Relaxed structures: CoCl2

Sheets with different numbers of (0001) layers were taken from layered CoCl2, stacked as in the bulk. Each sheet stands free in vacuum, and its atoms and in-plane lattice relaxed.

A sheet of CoCl2 (R-3m), 4 layers, spin-polarized, relaxed in rev-vdW-DF2 (VASP):
12
Lattice="3.4742 0 0 -1.7371 3.0087 0 0 0 32.8186" pbc="T T F"
Cl 0 2.006 6.423
Co 0 0 7.769
Cl 1.737 1.003 9.114
Cl 0 0 12.186
Co 1.737 1.003 13.531
Cl 0 2.006 14.876
Cl 1.737 1.003 17.943
Co 0 2.006 19.288
Cl 0 0 20.633
Cl 0 2.006 23.705
Co 0 0 25.049
Cl 1.737 1.003 26.395
